Pb2FeMoO6 (Fm-3m)

This crystal was built from Sr2FeMoO6 (I4/m) by replacing Sr by Ba, then replacing Ba by Pb.

The geometry is from r2SCAN (VASP, 520 eV cutoff) under symmetry constraints. Values from PBEsol (GPAW) and the machine-learned potential MACE-MPA-0 follow a separate relaxation.

Computing times, on virtual CPUs of a shared Intel Xeon server
Method | k-points | One run
r2SCAN (VASP) | 8×8×8 | not given
r2SCAN (GPAW) | 8×8×8 | 7 min on 8 CPUs
PBEsol (GPAW) | 8×8×8 | 3.2 min on 8 CPUs
LAK (VASP) | 8×8×8 | not given
mBEEF (VASP) | 8×8×8 | not given
HSE06 (VASP) | 5×5×5 | not given
MACE-MPA-0 | n/a | under 1 s on 1 CPU
PBEsol+DMFT (w2dynamics) | 12×12×12 | not given
One run is the wall time to compute the 10-atom cell from scratch, at fixed geometry with those k-points, plus any analysis of its bands, orbitals and charges, which differs between methods. DMFT's k-points and times are for primitive cells, which can have fewer atoms, and one run covers its bands and all the iterations of its loop.

A machine-learned potential finds that this structure, once disturbed, distorts and gains at least 26 meV per atom. r2SCAN often misses the gap of magnetic compounds like this one. The density of states is a broadened average over interpolated bands, and can be 20% or more from the value at the Fermi level itself. The spins were started parallel, and another order may lie lower.

The crystal is cubic (Fm-3m). Its primitive cell in extended XYZ format, in Å:
10
Lattice="-3.975 2.8108 -2.8108 -3.975 -2.8108 2.8108 3.975 2.8108 2.8108" pbc="T T T"
O -5.919 0 0
O -2.031 0 0
O -3.975 -1.374 1.374
O -3.975 1.374 -1.374
O 0 1.436 1.436
O -3.975 1.374 1.374
Fe 0 0 0
Pb -1.988 0 2.811
Pb -1.988 2.811 0
Mo -3.975 0 0

At 0 K, MACE-MPA-0 finds it unstable, with imaginary vibration at the zone centre (down to 142i cm⁻¹).

Property | Method and value
Formation energy (eV/atom) | r2SCAN gives −1.705, PBEsol gives −1.480
Spin moment per atom (μB) | r2SCAN gives 0.40, PBEsol gives 0.40
Volume per atom (Å³) | r2SCAN gives 12.56, PBEsol gives 12.40, MACE-MPA-0 gives 13.16
Bulk modulus (GPa) | MACE-MPA-0 gives 159
Density of states at E_F (states/eV per atom) | r2SCAN gives 0.19, PBEsol gives 0.19

It has no band gap in r2SCAN, and the states at the Fermi level are mainly Mo d and Fe d. Local-orbital WC in the program PySCF disagrees on the spin moment per atom, giving 0.06 μB. Dynamical mean-field theory (PBEsol+DMFT in w2dynamics; U = 7.2 eV and J = 0.82 eV on Fe d; U = 3.7 eV and J = 0.53 eV on Mo d; a static U of 8 eV on O p) describes the paramagnet at 600 K. Such results depend on U and J, and some true Mott insulators stay metals. The paramagnet is a metal whose carriers scatter off the localised d electrons of Fe, so no mass enhancement is given. It has unscreened d moments of up to 4.7 μB.